In3Al3P2As4 (C222)

This crystal was modelled from In3Ga3P2As4 (C222; itself made from InAs by substitution) by replacing Ga by Al.

How was it computed?
We optimised the atoms and lattice with plane-wave PBE in VASP, keeping the symmetry. We then ran the hybrid HSEsol (VASP) on the result. For comparison we relaxed it with the machine-learned potential MACE-MPA-0.

Computing times, on virtual CPUs of a shared server
Method | k-points | One run
PBE (VASP) | 5×5×4 | not given
r2SCAN (GPAW) | 5×5×4 | 16 min on 8 CPUs
HSEsol (VASP) | 3×3×3 | not given
MACE-MPA-0 | n/a | under 1 s on 1 CPU
One run is the wall time to compute the 12-atom cell from scratch, at fixed geometry with those k-points, plus any analysis of its bands, orbitals and charges, which differs between methods.

The formation energy's elemental references include orthorhombic P.

Where are the atoms?
The crystal is orthorhombic (C222). Its primitive cell in POSCAR format:
In3Al3P2As4
1.0
2.9335 -8.8038 0
2.9335 8.8038 0
0 0 5.885
P Al As In
2 3 4 3
Direct
0 0.5 0.7287
0.5 0 0.2713
0.5 0.5 0.5
0.8283 0.1717 0.5
0.1717 0.8283 0.5
0.3341 0.1634 0.727
0.8366 0.6659 0.273
0.6659 0.8366 0.727
0.1634 0.3341 0.273
0 0 0
0.3303 0.6697 0
0.6697 0.3303 0

What does the calculation predict?
Property | Method and value
Band gap (eV) | PBE gives 0.79, HSEsol gives 1.48
Formation energy (eV/atom) | PBE gives −0.367, MACE-MPA-0 gives −0.369
Volume per atom (Å³) | PBE gives 25.33, MACE-MPA-0 gives 25.31
Bulk modulus (GPa) | MACE-MPA-0 gives 69
Harmonic-mean electron mass (m_e) | PBE gives 0.070

In PBE the gap is direct; the valence edge is mainly As p; the conduction edge is mainly As s and In s. The tight-binding model GFN1-xTB has no result, as it failed a test of convergence.

What is known of its stability?
At 0 K, MACE-MPA-0 finds no imaginary vibration in a supercell of 24 atoms.